Relaxed structures: AgC4N3

In AgC4N3, one Ag atom in 4 was replaced by Pd, In or Pb. All runs used one cell of 32 atoms, in which the atoms and the lattice relaxed.

AgC4N3 (Ima2), relaxed in rVV10:
{"group": "Ima2", "cell": {"a": 7.907, "b": 9.651, "c": 6.439}, "sites": [["Ag", "4b", 0.25, 0.134, 0.9947], ["C", "4b", 0.25, 0.5544, 0.0683], ["C", "4b", 0.25, 0.6253, 0.878], ["C", "8c", 0.0956, 0.6594, 0.7838], ["N", "4b", 0.25, 0.003, 0.7279], ["N", "8c", 0.0352, 0.1881, 0.21]]}

Pd substituting for Ag in AgC4N3 (Ima2), 1 in 4, spin-polarized, relaxed in rVV10:
32
Lattice="0 0.0982 5.6086 -8.5781 0 0 0 -9.9718 -0.1566" pbc="T T T"
C -2.145 -3.848 0.606
C -6.434 -6.127 0.759
N -2.145 -9.886 0.864
C -3.371 -3.513 1.196
C -0.918 -3.513 1.196
C -7.654 -6.499 1.336
C -5.213 -6.499 1.336
N -8.445 -3.239 1.623
N -4.422 -3.239 1.623
N -6.434 -0.139 1.571
N -4.175 -6.81 1.77
N -0.114 -6.81 1.77
C -2.145 -0.427 2.073
C -6.434 -9.496 2.41
Ag -6.434 -3.258 2.385
Ag -2.145 -6.74 2.454
C -2.145 -1.065 3.327
C -6.434 -8.769 3.621
N -2.145 -4.92 3.921
C -3.375 -1.358 3.945
C -0.914 -1.358 3.945
C -7.663 -8.437 4.209
C -5.204 -8.437 4.209
N -6.434 -4.558 4.256
N -8.444 -1.59 4.41
N -4.423 -1.59 4.41
N -4.136 -8.188 4.612
N -0.153 -8.188 4.612
Pd -2.145 -8.219 4.953
C -2.145 -4.394 4.967
C -6.434 -5.238 5.206
Ag -6.434 -1.492 5.365

In substituting for Ag in AgC4N3 (Ima2), 1 in 4, relaxed in rVV10:
32
Lattice="0 -0.1284 6.4738 -7.9064 0 0 0 -10.2192 0.2122" pbc="T T T"
In -1.977 -8.806 0.302
Ag -5.93 -1.526 0.328
C -5.93 -6.323 0.839
C -1.977 -3.99 0.805
C -7.156 -6.736 1.382
C -4.704 -6.736 1.382
C -3.183 -3.762 1.483
C -0.77 -3.762 1.483
N -1.977 -0.788 1.706
N -3.653 -7.064 1.791
N -0.301 -7.064 1.791
N -7.681 -3.561 2.064
N -4.178 -3.561 2.064
N -5.93 -0.68 2.302
C -1.977 -1.042 2.849
C -5.93 -9.993 3.254
Ag -1.977 -6.59 3.411
Ag -5.93 -3.846 3.41
C -5.93 -8.902 4.134
C -1.977 -1.388 4.211
C -7.153 -8.346 4.536
C -4.707 -8.346 4.536
N -3.663 -7.902 4.839
N -0.29 -7.902 4.839
N -1.977 -4.88 4.82
C -3.187 -1.613 4.882
C -0.767 -1.613 4.882
N -5.93 -4.818 5.321
N -7.67 -1.805 5.45
N -4.19 -1.805 5.45
C -1.977 -4.545 5.942
C -5.93 -5.562 6.222

In substituting for Ag in AgC4N3 (Ima2), 1 in 4, relaxed in r2SCAN+D3(BJ):
32
Lattice="0 -0.1872 6.3989 -7.8123 0 0 0 -10.3082 0.3008" pbc="T T T"
In -1.953 -8.866 0.355
Ag -5.859 -1.659 0.388
C -1.953 -4.021 0.843
C -5.859 -6.355 0.877
C -7.078 -6.778 1.405
C -4.64 -6.778 1.405
C -3.154 -3.791 1.513
C -0.753 -3.791 1.513
N -1.953 -0.768 1.727
N -3.598 -7.115 1.801
N -0.308 -7.115 1.801
N -7.573 -3.59 2.081
N -4.146 -3.59 2.081
N -5.859 -0.733 2.311
C -1.953 -1.074 2.847
C -5.859 -10.114 3.31
Ag -1.953 -6.681 3.428
Ag -5.859 -3.868 3.458
C -5.859 -8.994 4.142
C -1.953 -1.482 4.184
C -7.075 -8.432 4.529
C -4.644 -8.432 4.529
N -3.61 -7.984 4.826
N -0.296 -7.984 4.826
N -1.953 -4.966 4.801
C -3.156 -1.735 4.841
C -0.75 -1.735 4.841
N -5.859 -4.895 5.32
N -7.566 -1.95 5.395
N -4.153 -1.95 5.395
C -1.953 -4.633 5.913
C -5.859 -5.642 6.205

Pb substituting for Ag in AgC4N3 (Ima2), 1 in 4, spin-polarized, relaxed in rVV10:
32
Lattice="0 -0.0951 6.6347 -7.9201 0 0 0 -9.7341 0.1527" pbc="T T T"
Ag -5.94 -1.438 0.038
Pb -1.98 -8.221 0.255
C -5.94 -6.037 0.879
C -1.98 -3.683 0.902
C -7.154 -6.363 1.499
C -4.726 -6.363 1.499
C -3.202 -3.388 1.531
C -0.758 -3.388 1.531
N -5.94 -0.143 1.719
N -3.668 -6.662 1.928
N -0.293 -6.662 1.928
N -7.644 -3.147 2.028
N -4.236 -3.147 2.028
N -1.98 -9.389 2.619
C -5.94 -9.282 2.876
C -1.98 -0.49 3.283
Ag -5.94 -3.713 3.449
Ag -1.98 -6.194 3.473
C -5.94 -8.526 4.061
C -1.98 -1.448 4.309
C -7.156 -8.131 4.628
C -4.724 -8.131 4.628
C -3.208 -1.824 4.865
C -0.752 -1.824 4.865
N -3.679 -7.807 5.055
N -0.281 -7.807 5.055
N -5.94 -4.981 5.205
N -1.98 -4.895 5.215
N -7.613 -2.109 5.28
N -4.267 -2.109 5.28
C -5.94 -5.496 6.255
C -1.98 -4.411 6.28

Pb substituting for Ag in AgC4N3 (Ima2), 1 in 4, spin-polarized, relaxed in r2SCAN+D3(BJ):
32
Lattice="0 -0.0779 6.5634 -7.8616 0 0 0 -9.7049 0.1263" pbc="T T T"
Ag -5.896 -1.537 0.058
Pb -1.965 -8.235 0.249
C -5.896 -5.952 0.829
C -1.965 -3.635 0.894
C -7.092 -6.245 1.482
C -4.7 -6.245 1.482
C -3.186 -3.299 1.485
C -0.745 -3.299 1.485
N -5.896 -0.035 1.574
N -7.566 -3.032 1.932
N -4.226 -3.032 1.932
N -3.697 -6.524 2.006
N -0.233 -6.524 2.006
N -1.965 -9.301 2.671
C -5.896 -9.216 2.735
C -1.965 -0.47 3.307
Ag -1.965 -6.167 3.438
Ag -5.896 -3.602 3.401
C -5.896 -8.539 3.957
C -1.965 -1.488 4.264
C -7.099 -8.18 4.555
C -4.694 -8.18 4.555
C -3.191 -1.883 4.792
C -0.74 -1.883 4.792
N -3.677 -7.876 5.032
N -0.254 -7.876 5.032
N -5.896 -5.018 5.042
N -1.965 -4.972 5.23
N -7.542 -2.173 5.177
N -4.25 -2.173 5.177
C -5.896 -5.468 6.111
C -1.965 -4.418 6.248
